BaCuNiF6 (C2)

This crystal was derived from BaCuCoF6 (C2) by replacing Co by Ni.

Method
Quantum ESPRESSO relaxed the cell in PBEsol, with GBRV 1.5 ultrasoft PBEsol pseudopotentials, cutoffs of 45 Ry for the orbitals and 360 Ry for the density, and Gaussian smearing of 0.02 eV. That geometry also served for the hybrid HSE06 (VASP). A copy was also relaxed with the machine-learned potential PET-OMat-S.

Computing times, on virtual CPUs of a shared Intel Xeon server
Method | k-points | One run
PBEsol (Quantum ESPRESSO) | 5×5×4 | 2.4 min on 8 CPUs
r2SCAN (VASP) | 5×5×4 | not given
r2SCANh (VASP) | 3×3×3 | not given
HSE06 (VASP) | 3×3×3 | not given
PET-OMat-S | n/a | under 1 s on 1 CPU
PBEsol+DMFT (w2dynamics) | 8×8×6 | not given
One run is the wall time to compute the 9-atom cell from scratch, at fixed geometry with those k-points, plus any analysis of its bands, orbitals and charges, which differs between methods. DMFT's k-points and times are for primitive cells, which can have fewer atoms, and one run covers its bands and all the iterations of its loop.

The spins were started parallel, and another order may lie lower.

Structure
data_BaCuNiF6
_symmetry_space_group_name_H-M 'C2'
_symmetry_Int_Tables_number 5
_cell_length_a 5.468
_cell_length_b 8.976
_cell_length_c 5.56
_cell_angle_alpha 90
_cell_angle_beta 92.07
_cell_angle_gamma 90
loop_
_atom_site_label
_atom_site_fract_x
_atom_site_fract_y
_atom_site_fract_z
F1 0.376 0.0159 0.2983
F2 0.1653 0.2068 0.7289
F3 0.3093 0.3285 0.3231
Ni1 0 0.3426 0.5
Cu1 0 0.6782 0.5
Ba1 0 0.0017 0

Properties
Property | Method and value
Band gap (eV) | PBEsol gives 0.21, HSE06 gives 4.16
Formation energy (eV/atom) | PBEsol gives −2.318
Spin moment per atom (μB) | PBEsol gives 0.33, HSE06 gives 0.33
Volume per atom (Å³) | PBEsol gives 15.15, PET-OMat-S gives 15.90
Bulk modulus (GPa) | PET-OMat-S gives 57

The PBEsol gap is so narrow that the bands may be crossed or inverted. TASK in the program GPAW has no result, as it didn't converge within the allowed steps. Dynamical mean-field theory (PBEsol+DMFT in w2dynamics; U = 9.4 eV and J = 0.98 eV on Cu d; U = 8.9 eV and J = 0.93 eV on Ni d; a static U of 12 eV on F p) describes the paramagnet at 600 K. Such results depend on U and J, and a gap is typically 0.6 eV off. The paramagnet is an insulator, whose states are 79% Ni and Cu d just below the gap and 95% just above. It has a gap of about 6.8 eV and unscreened d moments of up to 1.9 μB.

Stability
At 0 K, PET-OMat-S finds a vibration that is very soft or unstable.